Tetragonal MgY2Ni4Ge3 from first principles

The starting structure is a calculated one from the Alexandria database (agm004508471).

The geometry is from r2SCAN (VASP, 500 eV cutoff) under symmetry constraints. Values from the machine-learned potential PET-OMat-S follow a separate relaxation.

Computing times, on virtual CPUs of a shared Intel Xeon server
Method | k-points | One run
r2SCAN (VASP) | 8×8×3 | not given
r2SCAN (GPAW) | 8×8×3 | 4.6 min on 8 CPUs
OFR2 (VASP) | 8×8×3 | not given
r2SCAN+rVV10 (VASP) | 8×8×3 | not given
PET-OMat-S | n/a | under 1 s on 1 CPU
One run is the wall time to compute the 10-atom cell from scratch, at fixed geometry with those k-points, plus any analysis of its bands, orbitals and charges, which differs between methods.

The properties listed below are for a state with no moment on Ni. The density of states is a broadened average over interpolated bands, and can be 20% or more from the value at the Fermi level itself.

Tetragonal, P-4m2 (No. 115), with a = 4.038 Å, c = 9.896 Å
Mg 1a (0, 0, 0)
Ni 1c (1/2, 1/2, 1/2), 1d (0, 0, 1/2), 2g (1/2, 0, 0.142)
Ge 1b (1/2, 1/2, 0), 2g (1/2, 0, 0.374)
Y 2g (0, 1/2, 0.260)

Method | Formation energy (eV/atom) | Volume per atom (Å³) | Bulk modulus (GPa) | Density of states at E_F (states/eV per atom)
r2SCAN | −0.646 | 16.13 | n/a | 0.59
PET-OMat-S | −0.613 | 16.41 | 109 | n/a

It has no band gap in r2SCAN.

At 0 K, PET-OMat-S finds no imaginary vibration in a supercell of 40 atoms.